Relaxed structures: ZrTi2H4

In ZrTi2H4, one Ti atom in 16 was replaced by Sn, Hf or W. All runs used one cell of 56 atoms, in which the atoms and the lattice relaxed.

ZrTi2H4 (Fd-3m), relaxed in r2SCAN:
{"group": "Fd-3m", "origin": 2, "cell": {"a": 8.125}, "sites": [["H", "32e", 0.0196, 0.0196, 0.7304], ["Ti", "16d", 0, 0, 0.5], ["Zr", "8a", 0.125, 0.125, 0.125]]}

ZrTi2H4 (Fd-3m), relaxed in PBEsol:
{"group": "Fd-3m", "origin": 2, "cell": {"a": 8.063}, "sites": [["H", "32e", 0.0191, 0.0191, 0.7309], ["Ti", "16d", 0, 0, 0.5], ["Zr", "8a", 0.125, 0.125, 0.125]]}

ZrTi2H4 (Fd-3m), relaxed in r2SCAN+SOC:
{"group": "Fd-3m", "origin": 2, "cell": {"a": 8.125}, "sites": [["H", "32e", 0.0196, 0.0196, 0.7304], ["Ti", "16d", 0, 0, 0.5], ["Zr", "8a", 0.125, 0.125, 0.125]]}

Sn substituting for Ti in ZrTi2H4 (Fd-3m), 1 in 16, relaxed in r2SCAN:
{"group": "R-3m", "cell": {"a": 11.474, "c": 14.098}, "sites": [["H", "6c", 0, 0, 0.2709], ["H", "18h", 0.0021, 0.501, 0.2693], ["H", "18h", 0.096, 0.192, 0.9223], ["H", "18h", 0.1059, 0.2118, 0.3401], ["H", "36i", 0.0289, 0.2665, 0.7447], ["Sn", "3b", 0, 0, 0.5], ["Ti", "9d", 0, 0.5, 0.5], ["Ti", "18f", 0, 0.2459, 0], ["Ti", "18h", 0.0828, 0.1657, 0.668], ["Zr", "6c", 0, 0, 0.1253], ["Zr", "18h", 0.0042, 0.5021, 0.8745]]}

Sn substituting for Ti in ZrTi2H4 (Fd-3m), 1 in 16, relaxed in PBEsol:
{"group": "R-3m", "cell": {"a": 11.383, "c": 13.993}, "sites": [["H", "6c", 0, 0, 0.2709], ["H", "18h", 0.0016, 0.5008, 0.2686], ["H", "18h", 0.0956, 0.1912, 0.9221], ["H", "18h", 0.1063, 0.2125, 0.339], ["H", "36i", 0.0282, 0.266, 0.7449], ["Sn", "3b", 0, 0, 0.5], ["Ti", "9d", 0, 0.5, 0.5], ["Ti", "18f", 0, 0.2465, 0], ["Ti", "18h", 0.0829, 0.1659, 0.6675], ["Zr", "6c", 0, 0, 0.1259], ["Zr", "18h", 0.0037, 0.5018, 0.8749]]}

Sn substituting for Ti in ZrTi2H4 (Fd-3m), 1 in 16, relaxed in r2SCAN+SOC:
{"group": "R-3m", "cell": {"a": 11.476, "c": 14.094}, "sites": [["H", "6c", 0, 0, 0.2711], ["H", "18h", 0.002, 0.501, 0.2692], ["H", "18h", 0.096, 0.192, 0.9223], ["H", "18h", 0.1059, 0.2117, 0.3403], ["H", "36i", 0.0291, 0.2665, 0.7446], ["Sn", "3b", 0, 0, 0.5], ["Ti", "9d", 0, 0.5, 0.5], ["Ti", "18f", 0, 0.246, 0], ["Ti", "18h", 0.0829, 0.1657, 0.6679], ["Zr", "6c", 0, 0, 0.1253], ["Zr", "18h", 0.0048, 0.5024, 0.8747]]}

Hf substituting for Ti in ZrTi2H4 (Fd-3m), 1 in 16, relaxed in r2SCAN:
{"group": "R-3m", "cell": {"a": 11.515, "c": 14.162}, "sites": [["H", "6c", 0, 0, 0.2683], ["H", "18h", 0.0002, 0.5001, 0.2704], ["H", "18h", 0.0729, 0.1458, 0.4024], ["H", "18h", 0.0965, 0.1929, 0.9229], ["H", "36i", 0.0259, 0.2654, 0.7442], ["Hf", "3b", 0, 0, 0.5], ["Ti", "9d", 0, 0.5, 0.5], ["Ti", "18f", 0, 0.249, 0], ["Ti", "18h", 0.0841, 0.1681, 0.6698], ["Zr", "6c", 0, 0, 0.1246], ["Zr", "18h", 0.0001, 0.5001, 0.874]]}

Hf substituting for Ti in ZrTi2H4 (Fd-3m), 1 in 16, relaxed in PBEsol:
{"group": "C2/m", "cell": {"a": 11.459, "b": 11.43, "c": 8.09, "beta": 90.21}, "sites": [["H", "4i", 0.0188, 0, 0.7695], ["H", "4i", 0.0243, 0.5, 0.755], ["H", "4i", 0.2304, 0, 0.7702], ["H", "4i", 0.2321, 0.5, 0.7679], ["H", "8j", 0.0199, 0.2503, 0.7304], ["H", "8j", 0.123, 0.1073, 0.9793], ["H", "8j", 0.1245, 0.3548, 0.5157], ["H", "8j", 0.1254, 0.1442, 0.5188], ["H", "8j", 0.1346, 0.3897, 0.9758], ["H", "8j", 0.2317, 0.2475, 0.7303], ["Hf", "2b", 0, 0.5, 0], ["Ti", "2a", 0, 0, 0], ["Ti", "4f", 0.25, 0.25, 0.5], ["Ti", "4h", 0, 0.2489, 0.5], ["Ti", "4i", 0.2461, 0, 0.0017], ["Ti", "8j", 0.1245, 0.1245, 0.7489], ["Ti", "8j", 0.1278, 0.3739, 0.7462], ["Zr", "4i", 0.1246, 0, 0.3754], ["Zr", "4i", 0.1262, 0.5, 0.3745], ["Zr", "8j", 0.1242, 0.2496, 0.1262]]}

Hf substituting for Ti in ZrTi2H4 (Fd-3m), 1 in 16, relaxed in r2SCAN+SOC:
{"group": "R-3m", "cell": {"a": 11.514, "c": 14.162}, "sites": [["H", "6c", 0, 0, 0.2683], ["H", "18h", 0.0002, 0.5001, 0.2704], ["H", "18h", 0.0729, 0.1457, 0.4024], ["H", "18h", 0.0965, 0.1929, 0.9229], ["H", "36i", 0.0259, 0.2653, 0.7442], ["Hf", "3b", 0, 0, 0.5], ["Ti", "9d", 0, 0.5, 0.5], ["Ti", "18f", 0, 0.249, 0], ["Ti", "18h", 0.084, 0.1681, 0.6697], ["Zr", "6c", 0, 0, 0.1245], ["Zr", "18h", 0.0001, 0.5001, 0.874]]}

W substituting for Ti in ZrTi2H4 (Fd-3m), 1 in 16, relaxed in r2SCAN:
{"group": "R-3m", "cell": {"a": 11.5, "c": 14.015}, "sites": [["H", "6c", 0, 0, 0.27], ["H", "18h", 0.0008, 0.5004, 0.7306], ["H", "18h", 0.0705, 0.141, 0.4132], ["H", "18h", 0.0964, 0.1927, 0.9236], ["H", "36i", 0.0265, 0.2616, 0.7431], ["Ti", "9d", 0, 0.5, 0.5], ["Ti", "18f", 0, 0.2506, 0], ["Ti", "18h", 0.0831, 0.1662, 0.6652], ["W", "3b", 0, 0, 0.5], ["Zr", "6c", 0, 0, 0.1253], ["Zr", "18h", 0.0017, 0.5009, 0.875]]}

W substituting for Ti in ZrTi2H4 (Fd-3m), 1 in 16, relaxed in PBEsol:
{"group": "R-3m", "cell": {"a": 11.413, "c": 13.911}, "sites": [["H", "6c", 0, 0, 0.2694], ["H", "18h", 0.001, 0.5005, 0.7308], ["H", "18h", 0.071, 0.1419, 0.4126], ["H", "18h", 0.096, 0.192, 0.9235], ["H", "36i", 0.0257, 0.2613, 0.7433], ["Ti", "9d", 0, 0.5, 0.5], ["Ti", "18f", 0, 0.2505, 0], ["Ti", "18h", 0.0832, 0.1664, 0.6652], ["W", "3b", 0, 0, 0.5], ["Zr", "6c", 0, 0, 0.1252], ["Zr", "18h", 0.0012, 0.5006, 0.8747]]}

W substituting for Ti in ZrTi2H4 (Fd-3m), 1 in 16, relaxed in r2SCAN+SOC:
{"group": "R-3m", "cell": {"a": 11.501, "c": 14.011}, "sites": [["H", "6c", 0, 0, 0.2701], ["H", "18h", 0.0009, 0.5004, 0.7306], ["H", "18h", 0.0705, 0.141, 0.4132], ["H", "18h", 0.0963, 0.1926, 0.9237], ["H", "36i", 0.0265, 0.2616, 0.743], ["Ti", "9d", 0, 0.5, 0.5], ["Ti", "18f", 0, 0.2506, 0], ["Ti", "18h", 0.0832, 0.1663, 0.6651], ["W", "3b", 0, 0, 0.5], ["Zr", "6c", 0, 0, 0.1254], ["Zr", "18h", 0.0017, 0.5009, 0.8749]]}
